Relaxed structures: Ta3NbO10

Shear strain was applied to Ta3NbO10 between [100] and [010]. The strain is the decrease of the right angle between them, in hundredths of a radian. Indices refer to the conventional cell of the ordered crystal (Pm). Only the atoms relaxed in the strained cells.

Ta3NbO10 (Pm), +1.5% shear strain between [100] and [010], relaxed in PBE (VASP):
14
Lattice="3.9268 0.0295 0 -0.029 -3.8635 0 0.0104 0.0001 -13.0955" pbc="T T T"
O 1.907 -3.846 -11.171
Ta 3.805 0.026 -11.182
O 3.912 -1.904 -10.676
O 0.025 -0.003 -8.976
O 2.001 -1.924 -8.491
Ta 0.13 -1.933 -8.447
O 0.028 -1.929 -6.544
Ta 0.139 -1.929 -4.623
O 2.004 -1.918 -4.602
O -0.007 -3.862 -4.13
O 3.903 -1.899 -2.423
O 1.897 -3.836 -1.946
Nb 3.694 -3.835 -1.902
O 3.902 0.023 -0.008

Ta3NbO10 (Pm), +3% shear strain between [100] and [010], relaxed in PBE (VASP):
14
Lattice="3.9268 0.0589 0 -0.058 -3.8635 0 0.0104 0.0002 -13.0955" pbc="T T T"
O 1.879 -3.827 -11.173
Ta 3.804 0.054 -11.182
O 3.897 -1.875 -10.675
O 0.025 -0.004 -8.976
O 1.986 -1.915 -8.49
Ta 0.116 -1.934 -8.448
O 0.013 -1.926 -6.544
Ta 0.125 -1.928 -4.623
O 1.989 -1.907 -4.604
O -0.036 -3.861 -4.129
O 3.888 -1.868 -2.424
O 1.868 -3.81 -1.944
Nb 3.664 -3.807 -1.902
O 3.902 0.045 -0.008

Ta3NbO10 (Pm), +4.5% shear strain between [100] and [010], relaxed in PBE (VASP):
14
Lattice="3.9268 0.0883 0 -0.0869 -3.8635 0 0.0104 0.0002 -13.0955" pbc="T T T"
O 1.85 -3.808 -11.175
Ta 3.803 0.081 -11.182
O 3.882 -1.847 -10.674
O 0.026 -0.006 -8.977
O 1.972 -1.906 -8.488
Ta 0.103 -1.934 -8.448
O -0.002 -1.922 -6.544
Ta 0.111 -1.927 -4.623
O 1.975 -1.895 -4.606
O -0.064 -3.861 -4.128
O 3.872 -1.837 -2.425
O 1.839 -3.783 -1.941
Nb 3.635 -3.779 -1.902
O 3.903 0.067 -0.008
